Trigonal Sr3YSi8 from first principles

This crystal was modelled from Sr3CaSi8 (R32) by replacing Ca by Y.

Method
We optimised the atoms and lattice with plane-wave PBE, keeping the symmetry. For comparison we relaxed it with the machine-learned potential SevenNet-0 and r2SCAN.

Computing times, on virtual CPUs of a shared Intel Xeon (Granite Rapids) server
Method | k-points | One run
PBE | 5×5×5 | 27 s on 1 CPU
r2SCAN | 5×5×5 | 63 s on 1 CPU
SevenNet-0 | n/a | under 1 s on 1 CPU
One run is the wall time to compute the 12-atom cell from scratch, at fixed geometry with those k-points, plus any analysis of its bands, orbitals and charges, which differs between methods.

The density of states is a broadened average over interpolated bands, and can be 20% or more from the value at the Fermi level itself.

Properties
Method | Formation energy (eV/atom) | Volume per atom (Å³) | Density of states within 0.4 eV of E_F (states/eV per atom)
PBE | −0.344 | 22.77 | 0.36
SevenNet-0 | −0.386 | 22.61 | n/a
r2SCAN | −0.394 | 22.60 | 0.32

It has no band gap in PBE, and the states at the Fermi level are mainly Y d and Si p.

Stability
At 0 K, SevenNet-0 finds almost no stiffness against one strain.

Structure
data_Sr3YSi8
_symmetry_space_group_name_H-M 'R32'
_symmetry_Int_Tables_number 155
_cell_length_a 9.156
_cell_length_b 9.156
_cell_length_c 11.292
_cell_angle_alpha 90
_cell_angle_beta 90
_cell_angle_gamma 120
loop_
_atom_site_label
_atom_site_fract_x
_atom_site_fract_y
_atom_site_fract_z
Si1 0 0 0.2155
Si2 0.5966 0.0446 0.0997
Y1 0 0 0.5
Sr1 0 0.2476 0